Relaxed structures: CdF2

In CdF2, every Cd atom was replaced by Ca, Ba or Pb. Each began in the structure of CdF2, and the atoms and the lattice relaxed within its symmetry.

CaF2 (Fm-3m), held on the lattice of CdF2, relaxed in PBE (Quantum ESPRESSO):
{"group": "Fm-3m", "cell": {"a": 5.489}, "sites": [["Ca", "4a", 0, 0, 0], ["F", "8c", 0.25, 0.25, 0.25]]}
